Relaxed structures: InAl2As3

Films of InAl2As3 with (100) faces were cut to different thicknesses. Each has the bulk's composition, and bare surfaces. Indices refer to the conventional cell of the ordered crystal (I-4m2). On the cubic axes of the simpler crystal in which Al and In aren't told apart, (100) is of the type {110}. The in-plane lattice was held at the bulk's, and all atoms relaxed.

InAl2As3 (I-4m2), relaxed in LDA (VASP):
{"group": "I-4m2", "cell": {"a": 4.084, "c": 17.284}, "sites": [["Al", "4e", 0, 0, 0.1703], ["As", "2c", 0, 0.5, 0.25], ["As", "4f", 0, 0.5, 0.592], ["In", "2b", 0, 0, 0.5]]}

The (100) surface of InAl2As3 (I-4m2), 4.1 Å film, relaxed in LDA (VASP):
12
Lattice="4.0841 0 0 0 17.2841 0 0 0 15.0422" pbc="T T F"
As 0 4.674 6.129
As 0 15.79 6.131
As 0 10.482 6.539
In 2.042 16.982 7.118
Al 2.042 5.49 7.191
Al 0 2.755 7.532
Al 2.042 11.398 7.51
In 0 8.339 7.924
Al 0 14.132 7.851
As 2.042 1.84 8.503
As 2.042 7.148 8.911
As 2.042 13.316 8.913

The (100) surface of InAl2As3 (I-4m2), 6.1 Å film, relaxed in LDA (VASP):
18
Lattice="4.0841 0 0 0 17.2841 0 0 0 17.0844" pbc="T T F"
As 0 10.213 6.194
As 0 4.318 6.324
As 0 15.623 6.283
Al 2.042 5.5 6.929
Al 2.042 11.363 6.877
In 2.042 17.052 6.866
As 2.042 1.784 8.542
Al 0 3.201 8.542
As 2.042 7.329 8.542
In 0 8.973 8.542
As 2.042 13.153 8.542
Al 0 14.586 8.542
Al 2.042 5.5 10.156
Al 2.042 11.363 10.207
In 2.042 17.052 10.218
As 0 4.318 10.76
As 0 15.623 10.801
As 0 10.213 10.891

The (100) surface of InAl2As3 (I-4m2), 8.2 Å film, relaxed in LDA (VASP):
24
Lattice="4.0841 0 0 0 17.2841 0 0 0 19.1266" pbc="T T F"
As 0 10.26 6.212
As 0 4.379 6.259
As 0 15.532 6.272
Al 2.042 5.469 7.019
Al 2.042 11.331 7.027
In 2.042 16.905 6.982
Al 0 3.087 8.333
In 0 8.867 8.431
As 2.042 1.711 8.483
Al 0 14.465 8.471
As 2.042 7.264 8.632
As 2.042 13.077 8.703
As 0 4.435 10.424
As 0 15.906 10.495
As 0 10.353 10.644
In 2.042 0.224 10.696
Al 2.042 5.823 10.656
Al 2.042 11.729 10.793
Al 0 2.689 12.1
In 0 8.263 12.144
Al 0 14.111 12.107
As 2.042 1.618 12.915
As 2.042 6.89 12.854
As 2.042 13.021 12.868
